Pb4Sn2S2Te3Se (Amm2)

This crystal was derived from Pb2SnSSe2 (I4/mmm; itself made from PbSe by substitution) by replacing 75% of the Se by Te in an ordered pattern.

We optimised the atoms and lattice with plane-wave HSE06 in VASP, keeping the symmetry. For comparison we relaxed it with r2SCAN (VASP) and the machine-learned potential MACE-MPA-0.

Computing times, on virtual CPUs of a shared Intel Xeon server
Method | k-points | One run
HSE06 (VASP) | 2×2×2 | 4.6 min on 12 CPUs
r2SCAN (VASP) | 4×4×4 | 4.7 min on 6 CPUs
LAK (VASP) | 4×4×4 | 10 min on 1 CPU
MACE-MPA-0 | n/a | under 1 s on 1 CPU
One run is the wall time to compute the 12-atom cell from scratch, at fixed geometry with those k-points, plus any analysis of its bands, orbitals and charges, which differs between methods. Semilocal runs correct the energies, forces and stresses of HSE06 (VASP) for a coarse k-mesh, and a single run's time leaves them out.

A machine-learned potential finds that this structure, once disturbed, distorts and gains at least 37 meV per atom. Spin-orbit coupling is left out of the properties listed below, though the crystal holds Pb and Te. The formation energy's elemental references include the S8 molecule. The HSE06 k-mesh is coarse, which can put its gap about 0.1 eV off.

The crystal is orthorhombic (Amm2). Its primitive cell in fractional coordinates:
a, b, c = 6.258, 6.258, 10.081 Å; α, β, γ = 90°, 108.08°, 90°
S 0.5002 0 0.0004
S 0.0008 0.5 0.0016
Te 0.6571 0.5 0.3141
Te 0.8238 0 0.6477
Te 0.3236 0.5 0.6471
Se 0.1512 0 0.3023
Sn 0.0093 0 0.0187
Sn 0.5029 0.5 0.0059
Pb 0.6614 0 0.3229
Pb 0.1598 0.5 0.3197
Pb 0.8547 0.5 0.7095
Pb 0.3551 0 0.7103

Property | Method and value
Band gap (eV) | HSE06 gives 1.02, r2SCAN gives 0.75
Formation energy (eV/atom) | HSE06 gives −0.382, r2SCAN gives −0.435, MACE-MPA-0 gives −0.393
Volume per atom (Å³) | HSE06 gives 31.28, r2SCAN gives 31.47, MACE-MPA-0 gives 31.61
Harmonic-mean electron mass (m_e) | r2SCAN gives 0.562

In HSE06 the gap is indirect. PBEsol in the program VASP disagrees on the band gap, giving 0.28 eV.

At 0 K, MACE-MPA-0 finds it unstable, with imaginary vibration at the zone centre (down to 132i cm⁻¹).